Relaxed structures: NbMo3

In NbMo3, every Nb atom was replaced by Ti, Ag or Ta. Each began in the structure of NbMo3, and the atoms and the lattice relaxed within its symmetry.

NbMo3 (Cmmm), relaxed in PBE (VASP):
{"group": "Cmmm", "cell": {"a": 3.192, "b": 4.531, "c": 9.021}, "sites": [["Mo", "2c", 0, 0.5, 0.5], ["Mo", "4k", 0, 0, 0.2565], ["Nb", "2b", 0, 0.5, 0]]}

NbMo3 (Cmmm), relaxed in LDA (Quantum ESPRESSO):
{"group": "Cmmm", "cell": {"a": 3.138, "b": 4.451, "c": 8.88}, "sites": [["Mo", "2c", 0, 0.5, 0.5], ["Mo", "4k", 0, 0, 0.2565], ["Nb", "2b", 0, 0.5, 0]]}

TiMo3 (Cmmm), relaxed in PBE (VASP):
{"group": "Cmmm", "cell": {"a": 3.161, "b": 4.529, "c": 8.876}, "sites": [["Mo", "2c", 0, 0.5, 0.5], ["Mo", "4k", 0, 0, 0.2519], ["Ti", "2b", 0, 0.5, 0]]}

AgMo3 (Cmmm), relaxed in LDA (Quantum ESPRESSO):
{"group": "Cmmm", "cell": {"a": 3.156, "b": 4.31, "c": 8.997}, "sites": [["Ag", "2b", 0, 0.5, 0], ["Mo", "2c", 0, 0.5, 0.5], ["Mo", "4k", 0, 0, 0.2595]]}

TaMo3 (Cmmm), relaxed in PBE (VASP):
{"group": "Cmmm", "cell": {"a": 3.196, "b": 4.559, "c": 8.98}, "sites": [["Mo", "2c", 0, 0.5, 0.5], ["Mo", "4k", 0, 0, 0.256], ["Ta", "2b", 0, 0.5, 0]]}
